Relaxed structures: InAlN2

Biaxial strain was applied to InAlN2 in the (11-20) plane. Positive strain is tensile. Indices refer to the conventional cell of the ordered crystal (R-3m). The atoms and the rest of the lattice relaxed, so that the only stress is the imposed one.

InAlN2 (R-3m), relaxed in LDA (SIESTA):
{"group": "R-3m", "cell": {"a": 3.063, "c": 15.204}, "sites": [["Al", "3a", 0, 0, 0], ["In", "3b", 0, 0, 0.5], ["N", "6c", 0, 0, 0.2613]]}

InAlN2 (R-3m), -0.8% biaxial strain in the (11-20) plane, relaxed in r2SCAN (VASP):
{"group": "C2/m", "cell": {"a": 5.285, "b": 3.09, "c": 5.354, "beta": 109.21}, "sites": [["Al", "2a", 0, 0, 0], ["In", "2d", 0, 0.5, 0.5], ["N", "4i", 0.2405, 0.5, 0.2166]]}

InAlN2 (R-3m), -0.8% biaxial strain in the (11-20) plane, relaxed in PBEsol (Quantum ESPRESSO):
{"group": "C2/m", "cell": {"a": 5.281, "b": 3.088, "c": 5.342, "beta": 109.24}, "sites": [["Al", "2a", 0, 0, 0], ["In", "2d", 0, 0.5, 0.5], ["N", "4i", 0.2407, 0.5, 0.2175]]}

InAlN2 (R-3m), -0.8% biaxial strain in the (11-20) plane, relaxed in LDA (SIESTA):
{"group": "C2/m", "cell": {"a": 5.262, "b": 3.076, "c": 5.325, "beta": 109.23}, "sites": [["Al", "2a", 0, 0, 0], ["In", "2d", 0, 0.5, 0.5], ["N", "4i", 0.2402, 0.5, 0.216]]}

InAlN2 (R-3m), +0.8% biaxial strain in the (11-20) plane, relaxed in r2SCAN (VASP):
{"group": "C2/m", "cell": {"a": 5.37, "b": 3.063, "c": 5.44, "beta": 109.21}, "sites": [["Al", "2a", 0, 0, 0], ["In", "2d", 0, 0.5, 0.5], ["N", "4i", 0.237, 0.5, 0.2166]]}

InAlN2 (R-3m), +0.8% biaxial strain in the (11-20) plane, relaxed in PBEsol (Quantum ESPRESSO):
{"group": "C2/m", "cell": {"a": 5.367, "b": 3.061, "c": 5.428, "beta": 109.24}, "sites": [["Al", "2a", 0, 0, 0], ["In", "2d", 0, 0.5, 0.5], ["N", "4i", 0.2374, 0.5, 0.2175]]}

InAlN2 (R-3m), +0.8% biaxial strain in the (11-20) plane, relaxed in LDA (SIESTA):
{"group": "C2/m", "cell": {"a": 5.347, "b": 3.05, "c": 5.411, "beta": 109.23}, "sites": [["Al", "2a", 0, 0, 0], ["In", "2d", 0, 0.5, 0.5], ["N", "4i", 0.2369, 0.5, 0.2161]]}

InAlN2 (R-3m), +1.6% biaxial strain in the (11-20) plane, relaxed in r2SCAN (VASP):
{"group": "C2/m", "cell": {"a": 5.413, "b": 3.05, "c": 5.483, "beta": 109.21}, "sites": [["Al", "2a", 0, 0, 0], ["In", "2d", 0, 0.5, 0.5], ["N", "4i", 0.2348, 0.5, 0.2166]]}

InAlN2 (R-3m), +1.6% biaxial strain in the (11-20) plane, relaxed in PBEsol (Quantum ESPRESSO):
{"group": "C2/m", "cell": {"a": 5.409, "b": 3.048, "c": 5.471, "beta": 109.24}, "sites": [["Al", "2a", 0, 0, 0], ["In", "2d", 0, 0.5, 0.5], ["N", "4i", 0.2352, 0.5, 0.2175]]}

InAlN2 (R-3m), +1.6% biaxial strain in the (11-20) plane, relaxed in LDA (SIESTA):
{"group": "C2/m", "cell": {"a": 5.39, "b": 3.038, "c": 5.454, "beta": 109.23}, "sites": [["Al", "2a", 0, 0, 0], ["In", "2d", 0, 0.5, 0.5], ["N", "4i", 0.2349, 0.5, 0.2162]]}

InAlN2 (R-3m), +1.6% biaxial strain in the (11-20) plane, other dimensions held, relaxed in r2SCAN (VASP):
{"group": "C2/m", "cell": {"a": 5.413, "b": 3.076, "c": 5.483, "beta": 109.21}, "sites": [["Al", "2a", 0, 0, 0], ["In", "2d", 0, 0.5, 0.5], ["N", "4i", 0.2361, 0.5, 0.2168]]}

InAlN2 (R-3m), +1.6% biaxial strain in the (11-20) plane, other dimensions held, relaxed in PBEsol (Quantum ESPRESSO):
{"group": "C2/m", "cell": {"a": 5.409, "b": 3.074, "c": 5.471, "beta": 109.24}, "sites": [["Al", "2a", 0, 0, 0], ["In", "2d", 0, 0.5, 0.5], ["N", "4i", 0.2365, 0.5, 0.2176]]}

InAlN2 (R-3m), +1.6% biaxial strain in the (11-20) plane, other dimensions held, relaxed in LDA (SIESTA):
{"group": "C2/m", "cell": {"a": 5.39, "b": 3.063, "c": 5.454, "beta": 109.23}, "sites": [["Al", "2a", 0, 0, 0], ["In", "2d", 0, 0.5, 0.5], ["N", "4i", 0.2362, 0.5, 0.2163]]}
